Computed properties of Zr3Ti3GaBiSb (P-6)

This crystal was modelled from Zr3Ti3GaSb2 (P-62m) by replacing 50% of the Sb by Bi in an ordered pattern.

How was it computed?
r2SCAN: meta-GGA DFT (VASP), gave the structure
PBEsol: plane-wave DFT (VASP), relaxed for itself
MACE-MPA-0: machine-learned potential, relaxed for itself
TM: meta-GGA DFT (VASP), at the r2SCAN geometry

Computing times, on virtual CPUs of a shared Intel Xeon server
Method | k-points | One run
r2SCAN (VASP) | 6×6×9 | 3.7 min on 6 CPUs
PBEsol (VASP) | 6×6×9 | 2.2 min on 2 CPUs
rSCAN (VASP) | 6×6×9 | 2.6 min on 6 CPUs
TM (VASP) | 6×6×9 | 18 min on 2 CPUs
MACE-MPA-0 | n/a | under 1 s on 1 CPU
One run is the wall time to compute the 9-atom cell from scratch, at fixed geometry with those k-points, plus any analysis of its bands, orbitals and charges, which differs between methods.

Optical values are for the mean permittivity over polarisations, from direct transitions, broadened by 0.1 eV or more, and lack excitons, local fields and phonons. They have a k-mesh of their own (8×8×12), which can leave them a few per cent off. Free electrons have Gaussian fillings of 0.2 eV here, and an assumed damping of 0.1 eV. In tests on known metals, the reflectance of orange or red light was typically 5 points off, but up to 30 in coloured ones such as copper and gold. In tests on known crystals, the index and extinction at 193 nm were typically 0.1 off, and at times 0.6. TM is Tao and Mo's meta-GGA, which comes from an expansion of the density matrix. The density of states is a broadened average over interpolated bands, and can be 20% or more from the value at the Fermi level itself.

Where are the atoms?
The crystal is hexagonal (P-6). Its primitive cell in POSCAR format:
Zr3Ti3GaBiSb
1.0
7.2998 0 0
-3.6499 6.3218 0
0 0 3.9666
Ti Ga Zr Bi Sb
3 1 3 1 1
Direct
0.772 0.0023 0.5
0.2303 0.228 0.5
0.9977 0.7697 0.5
0 0 0
0.3973 0.0056 0
0.6083 0.6027 0
0.9944 0.3917 0
0.3333 0.6667 0.5
0.6667 0.3333 0.5

What is known of its stability?
At 0 K, MACE-MPA-0 finds no imaginary vibration in a supercell of 18 atoms.

What does the calculation predict?
Property | r2SCAN | PBEsol | MACE-MPA-0 | TM
Formation energy (eV/atom) | −0.616 | −0.579 | −0.498 | n/a
Volume per atom (Å³) | 20.34 | 19.75 | 20.34 | n/a
Reflectance at 589 nm (%) | 49.1 | 44.6 | n/a | 45.5
Refractive index at 589 nm | 2.72 | 3.02 | n/a | 2.90
Extinction coefficient at 193 nm | 2.38 | 2.65 | n/a | 2.68
Bulk modulus (GPa) | n/a | n/a | 117 | n/a
Density of states within 0.4 eV of E_F (states/eV per atom) | 0.49 | 0.60 | n/a | 0.57

It has no band gap in r2SCAN, and the states at the Fermi level are mainly Ti d and Zr d.